Relaxed structures: CaInBr3

Films of CaInBr3 were cut with (010) or (110) faces. Each has the bulk's composition, and bare surfaces. The in-plane lattice was held at the bulk's, and all atoms relaxed.

CaInBr3 (Cmcm), relaxed in HSE06:
{"group": "Cmcm", "cell": {"a": 4.286, "b": 14.404, "c": 10.946}, "sites": [["Br", "4c", 0, 0.0677, 0.25], ["Br", "8f", 0, 0.3676, 0.0454], ["Ca", "4a", 0, 0, 0], ["In", "4c", 0, 0.2672, 0.75]]}

CaInBr3 (Cmcm), relaxed in PBEsol:
{"group": "Cmcm", "cell": {"a": 4.202, "b": 13.831, "c": 10.713}, "sites": [["Br", "4c", 0, 0.0703, 0.25], ["Br", "8f", 0, 0.3628, 0.0474], ["Ca", "4a", 0, 0, 0], ["In", "4c", 0, 0.2594, 0.75]]}

The (010) surface of CaInBr3 (Cmcm), 13.8 Å film, relaxed in HSE06:
20
Lattice="10.9436 0 0 0 4.2858 0 0 0 26.5684" pbc="T T F"
In 2.736 0 6.722
Br 5.793 0 7.753
Br 10.623 0 7.753
Br 2.736 2.143 8.886
Ca 5.545 2.143 9.678
Ca 10.87 2.143 9.678
Br 8.208 2.143 10.735
Br 0.482 0 11.595
Br 4.989 0 11.595
In 8.208 0 13.161
In 2.736 2.143 13.407
Br 5.954 2.143 14.974
Br 10.461 2.143 14.974
Br 2.736 0 15.834
Ca 0.074 0 16.89
Ca 5.398 0 16.89
Br 8.208 0 17.682
Br 0.321 2.143 18.816
Br 5.151 2.143 18.816
In 8.208 2.143 19.847

The (010) surface of CaInBr3 (Cmcm), 13.8 Å film, relaxed in PBEsol:
20
Lattice="10.7131 0 0 0 4.2016 0 0 0 26.5684" pbc="T T F"
In 2.678 0 6.932
Br 5.689 0 7.884
Br 10.381 0 7.884
Br 2.678 2.101 9.076
Ca 5.451 2.101 9.805
Ca 10.619 2.101 9.805
Br 8.035 2.101 10.912
Br 0.481 0 11.709
Br 4.876 0 11.709
In 8.035 0 13.298
In 2.678 2.101 13.27
Br 5.837 2.101 14.86
Br 10.233 2.101 14.86
Br 2.678 0 15.657
Ca 0.094 0 16.764
Ca 5.263 0 16.764
Br 8.035 0 17.493
Br 0.332 2.101 18.684
Br 5.024 2.101 18.684
In 8.035 2.101 19.636

The (010) surface of CaInBr3 (Cmcm), 13.8 Å film, relaxed in r2SCAN:
20
Lattice="10.9069 0 0 0 4.2557 0 0 0 26.5684" pbc="T T F"
In 2.727 0 6.801
Br 5.782 0 7.805
Br 10.578 0 7.805
Br 2.727 2.128 8.964
Ca 5.531 2.128 9.732
Ca 10.829 2.128 9.732
Br 8.18 2.128 10.78
Br 0.485 0 11.65
Br 4.969 0 11.65
In 8.18 0 13.2
In 2.727 2.128 13.369
Br 5.938 2.128 14.918
Br 10.422 2.128 14.918
Br 2.727 0 15.788
Ca 0.077 0 16.837
Ca 5.376 0 16.837
Br 8.18 0 17.605
Br 0.329 2.128 18.764
Br 5.125 2.128 18.764
In 8.18 2.128 19.767

The (110) surface of CaInBr3 (Cmcm), 8.0 Å film, relaxed in HSE06:
20
Lattice="10.9436 0 0 0 7.516 0 0 0 19.9365" pbc="T T F"
Br 0.401 6.383 6.53
Br 5.071 6.383 6.53
In 8.208 5.522 6.829
Br 2.736 2.236 7.268
Br 8.208 0.959 7.452
Ca 0.134 1.219 8.031
Ca 5.338 1.219 8.031
In 2.736 5.237 8.333
Br 5.947 3.703 9.339
Br 10.468 3.703 9.339
Br 0.475 0.108 10.598
Br 4.997 0.108 10.598
In 8.208 6.09 11.603
Ca 5.605 2.593 11.905
Ca 10.81 2.593 11.905
Br 2.736 2.852 12.484
Br 8.208 1.575 12.668
In 2.736 5.805 13.108
Br 5.873 4.944 13.406
Br 10.542 4.944 13.406

The (110) surface of CaInBr3 (Cmcm), 8.0 Å film, relaxed in PBEsol:
20
Lattice="10.7131 0 0 0 7.2275 0 0 0 19.9365" pbc="T T F"
Br 0.359 6.05 6.506
Br 4.998 6.05 6.506
In 8.035 5.015 6.962
Br 2.678 2.099 7.366
Ca 0.142 1.033 8.132
Ca 5.215 1.033 8.132
Br 8.035 0.421 8.296
In 2.678 4.992 8.385
Br 5.932 3.586 9.217
Br 10.138 3.586 9.217
Br 0.576 0.079 10.72
Br 4.781 0.079 10.72
Br 2.678 3.244 11.64
In 8.035 5.9 11.551
Ca 5.498 2.632 11.804
Ca 10.572 2.632 11.804
Br 8.035 1.566 12.571
In 2.678 5.877 12.974
Br 5.715 4.843 13.43
Br 10.354 4.843 13.43

The (110) surface of CaInBr3 (Cmcm), 8.0 Å film, relaxed in r2SCAN:
20
Lattice="10.9069 0 0 0 7.3846 0 0 0 19.9365" pbc="T T F"
Br 0.45 6.18 6.561
Br 5.003 6.18 6.561
In 8.18 5.205 6.944
Br 2.727 2.196 7.326
Br 8.18 0.65 7.846
Ca 0.153 1.122 8.066
Ca 5.3 1.122 8.066
In 2.727 5.119 8.442
Br 6.016 3.639 9.28
Br 10.345 3.639 9.28
Br 0.562 0.106 10.656
Br 4.891 0.106 10.656
In 8.18 6.01 11.495
Ca 5.607 2.622 11.871
Ca 10.753 2.622 11.871
Br 2.727 3.095 12.09
Br 8.18 1.548 12.611
In 2.727 5.924 12.992
Br 5.904 4.95 13.376
Br 10.457 4.95 13.376
